Relaxed structures: V3FeCo4

Hydrostatic pressure was applied to V3FeCo4. The atoms and the lattice relaxed at each pressure.

V3FeCo4 (I4/mmm), at 2.5 GPa, spin-polarized, relaxed in PBEsol:
{"group": "I4/mmm", "cell": {"a": 3.522, "c": 13.912}, "sites": [["Co", "8g", 0, 0.5, 0.1215], ["Fe", "2b", 0, 0, 0.5], ["V", "2a", 0, 0, 0], ["V", "4e", 0, 0, 0.2469]]}

V3FeCo4 (I4/mmm), at 5 GPa, spin-polarized, relaxed in PBEsol:
{"group": "I4/mmm", "cell": {"a": 3.51, "c": 13.874}, "sites": [["Co", "8g", 0, 0.5, 0.1215], ["Fe", "2b", 0, 0, 0.5], ["V", "2a", 0, 0, 0], ["V", "4e", 0, 0, 0.2469]]}

V3FeCo4 (I4/mmm), at 7.5 GPa, spin-polarized, relaxed in PBEsol:
{"group": "I4/mmm", "cell": {"a": 3.499, "c": 13.84}, "sites": [["Co", "8g", 0, 0.5, 0.1215], ["Fe", "2b", 0, 0, 0.5], ["V", "2a", 0, 0, 0], ["V", "4e", 0, 0, 0.2469]]}
